Relaxed structures: ScNbTe3

In ScNbTe3, every Te atom was replaced by S or Se. Each began in the structure of ScNbTe3, and the atoms and the lattice relaxed within its symmetry.

ScNbSe3 (R-3), held on the lattice of ScNbTe3, relaxed in PBE (GPAW):
{"group": "R-3", "cell": {"a": 6.791, "c": 20.57}, "sites": [["Nb", "6c", 0, 0, 0.1627], ["Sc", "3a", 0, 0, 0], ["Sc", "3b", 0, 0, 0.5], ["Se", "18f", 0.0032, 0.6791, 0.909]]}
